Relaxed structures: NaBiTi2O6

In NaBiTi2O6, every Ti atom was replaced by Zr, Sn, Hf or Pb. Each began in the structure of NaBiTi2O6, and the atoms and the lattice relaxed within its symmetry.

NaBiZr2O6 (C2/m), relaxed in HSE06:
{"group": "C2/m", "cell": {"a": 11.214, "b": 5.741, "c": 5.663, "beta": 113.09}, "sites": [["Bi", "2d", 0, 0.5, 0.5], ["Na", "2a", 0, 0, 0], ["O", "4i", 0.1735, 0.5, 0.3847], ["O", "8j", 0.1249, 0.2511, 0.8511], ["Zr", "4i", 0.233, 0.5, 0.1179]]}

NaBiZr2O6 (C2/m), relaxed in PBEsol:
{"group": "C2/m", "cell": {"a": 11.186, "b": 5.726, "c": 5.61, "beta": 113.33}, "sites": [["Bi", "2d", 0, 0.5, 0.5], ["Na", "2a", 0, 0, 0], ["O", "4i", 0.1785, 0.5, 0.3974], ["O", "8j", 0.1235, 0.2504, 0.8537], ["Zr", "4i", 0.234, 0.5, 0.1209]]}

NaBiZr2O6 (C2/m), relaxed in r2SCAN:
{"group": "C2/m", "cell": {"a": 11.189, "b": 5.757, "c": 5.586, "beta": 113.21}, "sites": [["Bi", "2d", 0, 0.5, 0.5], ["Na", "2a", 0, 0, 0], ["O", "4i", 0.1816, 0.5, 0.4045], ["O", "8j", 0.123, 0.2506, 0.8558], ["Zr", "4i", 0.2351, 0.5, 0.1235]]}

NaBiSn2O6 (C2/m), unstable to distortion according to a learned potential, relaxed in HSE06:
{"group": "C2/m", "cell": {"a": 11.176, "b": 5.636, "c": 5.697, "beta": 112.32}, "sites": [["Bi", "2d", 0, 0.5, 0.5], ["Na", "2a", 0, 0, 0], ["O", "4i", 0.1679, 0.5, 0.3797], ["O", "8j", 0.1271, 0.2497, 0.8518], ["Sn", "4i", 0.2337, 0.5, 0.117]]}

NaBiSn2O6 (C2/m), unstable to distortion according to a learned potential, relaxed in PBEsol:
{"group": "C2/m", "cell": {"a": 11.153, "b": 5.658, "c": 5.614, "beta": 112.64}, "sites": [["Bi", "2d", 0, 0.5, 0.5], ["Na", "2a", 0, 0, 0], ["O", "4i", 0.1774, 0.5, 0.4038], ["O", "8j", 0.1243, 0.2493, 0.8555], ["Sn", "4i", 0.2358, 0.5, 0.1243]]}

NaBiSn2O6 (C2/m), unstable to distortion according to a learned potential, relaxed in r2SCAN:
{"group": "C2/m", "cell": {"a": 11.15, "b": 5.655, "c": 5.604, "beta": 112.45}, "sites": [["Bi", "2d", 0, 0.5, 0.5], ["Na", "2a", 0, 0, 0], ["O", "4i", 0.1778, 0.5, 0.4029], ["O", "8j", 0.125, 0.2495, 0.8572], ["Sn", "4i", 0.2363, 0.5, 0.1237]]}

NaBiPb2O6 (C2/m), unstable to distortion according to a learned potential, relaxed in PBEsol:
{"group": "C2/m", "cell": {"a": 11.288, "b": 5.839, "c": 5.589, "beta": 115.0}, "sites": [["Bi", "2d", 0, 0.5, 0.5], ["Na", "2a", 0, 0, 0], ["O", "4i", 0.1902, 0.5, 0.459], ["O", "8j", 0.1146, 0.2509, 0.8552], ["Pb", "4i", 0.2429, 0.5, 0.1544]]}

NaBiPb2O6 (C2/m), unstable to distortion according to a learned potential, relaxed in r2SCAN:
{"group": "C2/m", "cell": {"a": 11.283, "b": 5.842, "c": 5.564, "beta": 114.95}, "sites": [["Bi", "2d", 0, 0.5, 0.5], ["Na", "2a", 0, 0, 0], ["O", "4i", 0.1924, 0.5, 0.4626], ["O", "8j", 0.115, 0.2509, 0.8576], ["Pb", "4i", 0.2442, 0.5, 0.1561]]}

NaBiHf2O6 (C2/m), held on the lattice of NaBiTi2O6, relaxed in HSE06:
{"group": "C2/m", "cell": {"a": 10.805, "b": 5.404, "c": 5.642, "beta": 111.68}, "sites": [["Bi", "2d", 0, 0.5, 0.5], ["Hf", "4i", 0.2334, 0.5, 0.1267], ["Na", "2a", 0, 0, 0], ["O", "4i", 0.1857, 0.5, 0.4149], ["O", "8j", 0.1215, 0.2509, 0.8592]]}

NaBiHf2O6 (C2/m), held on the lattice of NaBiTi2O6, relaxed in PBEsol:
{"group": "C2/m", "cell": {"a": 10.796, "b": 5.395, "c": 5.626, "beta": 111.9}, "sites": [["Bi", "2d", 0, 0.5, 0.5], ["Hf", "4i", 0.2337, 0.5, 0.1273], ["Na", "2a", 0, 0, 0], ["O", "4i", 0.188, 0.5, 0.4193], ["O", "8j", 0.1209, 0.2506, 0.8597]]}

NaBiHf2O6 (C2/m), held on the lattice of NaBiTi2O6, relaxed in r2SCAN:
{"group": "C2/m", "cell": {"a": 10.794, "b": 5.416, "c": 5.623, "beta": 111.76}, "sites": [["Bi", "2d", 0, 0.5, 0.5], ["Hf", "4i", 0.2343, 0.5, 0.1283], ["Na", "2a", 0, 0, 0], ["O", "4i", 0.1893, 0.5, 0.4213], ["O", "8j", 0.1209, 0.2509, 0.8609]]}
